Crystal record: La2FeIrPd2Sb4 (P4mm)

La2FeIrPd2Sb4 was derived from LaCoPdSb2 (P4/nmm) by replacing Co by Ir, then making a 1 + 1 superlattice of Ir and Fe (100) planes (on the ordered crystal's own axes).

The geometry is from r2SCAN (VASP, 450 eV cutoff) under symmetry constraints. Single-point runs followed with mTASK (VASP). Values from PBEsol (VASP) and the machine-learned potential MACE-MPA-0 follow a separate relaxation.

Computing times, on virtual CPUs of a shared Intel Xeon server
Method | k-points | One run
r2SCAN (VASP) | 6×6×3 | not given
r2SCAN (GPAW) | 6×6×3 | 18 min on 8 CPUs
PBEsol (VASP) | 6×6×3 | not given
LAK (VASP) | 6×6×3 | not given
mTASK (VASP) | 6×6×3 | not given
MACE-MPA-0 | n/a | under 1 s on 1 CPU
PBEsol+DMFT (w2dynamics) | 8×8×4 | not given
One run is the wall time to compute the 10-atom cell from scratch, at fixed geometry with those k-points, plus any analysis of its bands, orbitals and charges, which differs between methods. DMFT's k-points and times are for primitive cells, which can have fewer atoms, and one run covers its bands and all the iterations of its loop.

The properties listed below are for a state with no moment on Fe. mTASK is a more strongly nonlocal form of the meta-GGA TASK, made for the gaps of low-dimensional materials. The density of states is a broadened average over interpolated bands, and can be 20% or more from the value at the Fermi level itself.

The crystal is tetragonal (P4mm). Its primitive cell in extended XYZ format, in Å:
10
Lattice="-4.5976 0 0 0 0 -4.5976 0 -10.298 0" pbc="T T T"
Fe 0 -6.306 -2.299
Ir -2.299 -3.956 0
Pd 0 -10.259 0
Pd -2.299 -10.259 -2.299
Sb 0 -5.254 0
Sb -2.299 -5.254 -2.299
Sb 0 -8.776 -2.299
Sb -2.299 -1.376 0
La 0 -2.587 -2.299
La -2.299 -7.762 0

At 0 K, MACE-MPA-0 finds no imaginary vibration in a supercell of 40 atoms.

Method | Formation energy (eV/atom) | Volume per atom (Å³) | Bulk modulus (GPa) | Density of states within 0.4 eV of E_F (states/eV per atom)
r2SCAN | −0.769 | 21.77 | n/a | 0.58
PBEsol | −0.762 | 21.16 | n/a | 0.62
MACE-MPA-0 | −0.749 | 22.05 | 99 | n/a
mTASK | n/a | n/a | n/a | 0.52

It has no band gap in r2SCAN. The hybrid HSE06 in the program VASP has no result, as it failed a test of convergence. Dynamical mean-field theory (PBEsol+DMFT in w2dynamics; U = 6.6 eV and J = 0.82 eV on Fe d; a static U of 2 eV on Sb p; no 4f states) describes the paramagnet at 600 K. Such results depend on U and J, and some true Mott insulators stay metals. The paramagnet is a Fermi liquid. It has a mass enhancement of 1.3 and no large unscreened d moment.